Relaxed structures: MnNi3

In MnNi3, every Mn atom was replaced by Al, Si or Fe. Each began in the structure of MnNi3, and the atoms and the lattice relaxed within its symmetry.

AlNi3 (Pm-3m), held on the lattice of MnNi3, spin-polarized, relaxed in PBEsol (VASP):
{"group": "Pm-3m", "cell": {"a": 3.504}, "sites": [["Al", "1a", 0, 0, 0], ["Ni", "3c", 0, 0.5, 0.5]]}

AlNi3 (Pm-3m), held on the lattice of MnNi3, spin-polarized, relaxed in PBE (GPAW):
{"group": "Pm-3m", "cell": {"a": 3.565}, "sites": [["Al", "1a", 0, 0, 0], ["Ni", "3c", 0, 0.5, 0.5]]}
